Relaxed structures: Ti3TaC2

One point defect at a time was put into Ti3TaC2: Ta-on-Ti antisite (6-fold site); Ti-on-Ta antisite. The perfect cell has 48 atoms. Its lattice was held, and the atoms relaxed.

Ti3TaC2 (P63/mmc), relaxed in PBEsol:
{"group": "P6_3/mmc", "cell": {"a": 3.0, "c": 19.466}, "sites": [["C", "4f", "1/3", "2/3", 0.5659], ["Ta", "2b", 0, 0, 0.25], ["Ti", "2a", 0, 0, 0], ["Ti", "4f", "1/3", "2/3", 0.1237]]}

Ti3TaC2 (P63/mmc), relaxed in r2SCAN+SOC:
{"group": "P6_3/mmc", "cell": {"a": 3.025, "c": 19.627}, "sites": [["C", "4f", "1/3", "2/3", 0.0659], ["Ta", "2b", 0, 0, 0.25], ["Ti", "2a", 0, 0, 0], ["Ti", "4f", "1/3", "2/3", 0.6235]]}

A neutral Ta-on-Ti antisite (6-fold site) in Ti3TaC2 (P63/mmc), 48-atom cell, relaxed in r2SCAN:
{"group": "P-3m1", "cell": {"a": 6.049, "c": 19.644}, "sites": [["C", "2d", "1/3", "2/3", 0.5661], ["C", "2d", "1/3", "2/3", 0.9342], ["C", "6i", 0.1667, 0.3333, 0.0658], ["C", "6i", 0.1676, 0.3351, 0.4335], ["Ta", "1b", 0, 0, 0.5], ["Ta", "2c", 0, 0, 0.2499], ["Ta", "6i", 0.0005, 0.5002, 0.2499], ["Ti", "1a", 0, 0, 0], ["Ti", "2d", "1/3", "2/3", 0.1233], ["Ti", "2d", "1/3", "2/3", 0.376], ["Ti", "3e", 0, 0.5, 0], ["Ti", "3f", 0, 0.5, 0.5], ["Ti", "6i", 0.1666, 0.3333, 0.8767], ["Ti", "6i", 0.1675, 0.335, 0.6245]]}

A neutral Ta-on-Ti antisite (6-fold site) in Ti3TaC2 (P63/mmc), 48-atom cell, relaxed in PBEsol:
{"group": "P-3m1", "cell": {"a": 6.0, "c": 19.466}, "sites": [["C", "2d", "1/3", "2/3", 0.5662], ["C", "2d", "1/3", "2/3", 0.9341], ["C", "6i", 0.1667, 0.3333, 0.0659], ["C", "6i", 0.1679, 0.3358, 0.4332], ["Ta", "1b", 0, 0, 0.5], ["Ta", "2c", 0, 0, 0.2499], ["Ta", "6i", 0, 0.5, 0.2497], ["Ti", "1a", 0, 0, 0], ["Ti", "2d", "1/3", "2/3", 0.1236], ["Ti", "2d", "1/3", "2/3", 0.3754], ["Ti", "3e", 0, 0.5, 0], ["Ti", "3f", 0, 0.5, 0.5], ["Ti", "6i", 0.1666, 0.3333, 0.8764], ["Ti", "6i", 0.1675, 0.3349, 0.6248]]}

A neutral Ta-on-Ti antisite (6-fold site) in Ti3TaC2 (P63/mmc), 48-atom cell, relaxed in r2SCAN+SOC:
{"group": "P-3m1", "cell": {"a": 6.05, "c": 19.627}, "sites": [["C", "2d", "1/3", "2/3", 0.5662], ["C", "2d", "1/3", "2/3", 0.9341], ["C", "6i", 0.1667, 0.3333, 0.0659], ["C", "6i", 0.1675, 0.335, 0.4335], ["Ta", "1b", 0, 0, 0.5], ["Ta", "2c", 0, 0, 0.2499], ["Ta", "6i", 0.0005, 0.5002, 0.2499], ["Ti", "1a", 0, 0, 0], ["Ti", "2d", "1/3", "2/3", 0.1234], ["Ti", "2d", "1/3", "2/3", 0.3759], ["Ti", "3e", 0, 0.5, 0], ["Ti", "3f", 0, 0.5, 0.5], ["Ti", "6i", 0.1666, 0.3333, 0.8766], ["Ti", "6i", 0.1675, 0.3349, 0.6246]]}

A neutral Ti-on-Ta antisite in Ti3TaC2 (P63/mmc), 48-atom cell, relaxed in r2SCAN:
{"group": "P-6m2", "cell": {"a": 6.049, "c": 19.644}, "sites": [["C", "2h", "1/3", "2/3", 0.3163], ["C", "2i", "2/3", "1/3", 0.1844], ["C", "6n", 0.1666, 0.3333, 0.1845], ["C", "6n", 0.3336, 0.1668, 0.3163], ["Ta", "1a", 0, 0, 0], ["Ta", "3j", 0.0003, 0.5001, 0], ["Ta", "3k", 0.0097, 0.5048, 0.5], ["Ti", "1b", 0, 0, 0.5], ["Ti", "2g", 0, 0, 0.2505], ["Ti", "2h", "1/3", "2/3", 0.1271], ["Ti", "2i", "2/3", "1/3", 0.374], ["Ti", "6n", 0.1668, 0.3335, 0.3739], ["Ti", "6n", 0.3335, 0.1667, 0.127], ["Ti", "6n", 0.5001, 0.0002, 0.2506]]}

A neutral Ti-on-Ta antisite in Ti3TaC2 (P63/mmc), 48-atom cell, relaxed in PBEsol:
{"group": "P-6m2", "cell": {"a": 6.0, "c": 19.466}, "sites": [["C", "2h", "1/3", "2/3", 0.3164], ["C", "2i", "2/3", "1/3", 0.1844], ["C", "6n", 0.1667, 0.3333, 0.1845], ["C", "6n", 0.3335, 0.1667, 0.3164], ["Ta", "1a", 0, 0, 0], ["Ta", "3j", 0.0002, 0.5001, 0], ["Ta", "3k", 0.0061, 0.5031, 0.5], ["Ti", "1b", 0, 0, 0.5], ["Ti", "2g", 0, 0, 0.2505], ["Ti", "2h", "1/3", "2/3", 0.1267], ["Ti", "2i", "2/3", "1/3", 0.3743], ["Ti", "6n", 0.1668, 0.3335, 0.3743], ["Ti", "6n", 0.3334, 0.1667, 0.1267], ["Ti", "6n", 0.5001, 0.0001, 0.2505]]}

A neutral Ti-on-Ta antisite in Ti3TaC2 (P63/mmc), 48-atom cell, relaxed in r2SCAN+SOC:
{"group": "P-6m2", "cell": {"a": 6.05, "c": 19.627}, "sites": [["C", "2g", 0, 0, 0.3163], ["C", "2h", "1/3", "2/3", 0.1843], ["C", "6n", 0.0003, 0.5002, 0.3164], ["C", "6n", 0.3334, 0.1667, 0.1844], ["Ta", "1e", "2/3", "1/3", 0], ["Ta", "3j", 0.1665, 0.3331, 0], ["Ta", "3k", 0.1615, 0.3231, 0.5], ["Ti", "1f", "2/3", "1/3", 0.5], ["Ti", "2g", 0, 0, 0.1269], ["Ti", "2h", "1/3", "2/3", 0.3742], ["Ti", "2i", "2/3", "1/3", 0.2505], ["Ti", "6n", 0.0001, 0.5001, 0.1269], ["Ti", "6n", 0.1668, 0.3335, 0.2505], ["Ti", "6n", 0.3331, 0.1665, 0.374]]}
